Computed properties of AlGaTe5 (I-4)

AlGaTe5 was modelled from Ga2Te5 (I4/m) by replacing 50% of the Ga by Al in an ordered pattern.

How was it computed?
Structure relaxed by r2SCAN in our DFT code. Also run on that structure: the hybrid HSE06 (VASP). Relaxed separately: PBEsol (VASP) and the machine-learned potential PET-OMAD-S.

Computing times, on virtual CPUs of a shared AMD EPYC server
Method | k-points | One run
r2SCAN (our DFT code) | 5×5×5 | 63 s on 1 CPU
PBEsol (VASP) | 5×5×5 | not given
r2SCAN+D4 (our DFT code) | 5×5×5 | 38 s on 1 CPU
SCAN+rVV10 (VASP) | 5×5×5 | not given
DD-RSH-CAM (VASP) | 3×3×3 | not given
HSE06 (VASP) | 3×3×3 | not given
PET-OMAD-S | n/a | under 1 s on 1 CPU
One run is the wall time to compute the 7-atom cell from scratch, at fixed geometry with those k-points, plus any analysis of its bands, orbitals and charges, which differs between methods. One run of DD-RSH-CAM (VASP) leaves out the run for its permittivity.

Spin-orbit coupling is left out of the properties listed below, though the crystal holds Te.

Where are the atoms?
Tetragonal, I-4 (No. 82), with a = 8.175 Å, c = 6.917 Å
Al 2c (0, 1/2, 1/4)
Ga 2d (1/2, 0, 1/4)
Te 2a (0, 0, 0), 8g (0.672, 0.176, 0.000)

Al has 4 Te at 2.65 Å; Ga has 4 Te at 2.65 Å.

What does the calculation predict?
Property | r2SCAN | HSE06 | PBEsol | PET-OMAD-S
Band gap (eV) | 1.52 | 1.83 | 1.10 | n/a
Formation energy (eV/atom) | −0.349 | n/a | −0.249 | −0.251
Volume per atom (Å³) | 33.02 | n/a | 30.32 | 30.20
Mean static permittivity | 20.3 | n/a | 23.1 | n/a
Bulk modulus (GPa) | n/a | n/a | 22 | 22
Harmonic-mean electron mass (m_e) | 0.429 | n/a | 0.198 | n/a
Harmonic-mean hole mass (m_e) | 0.46 | n/a | 0.38 | n/a
Long-wavelength refractive index | 3.33 | n/a | 3.94 | n/a
Shear modulus (GPa) | n/a | n/a | 20 | 21

In r2SCAN the valence edge is mainly Te p.

What is known of its stability?
At 0 K, r2SCAN finds no imaginary vibration at the zone centre.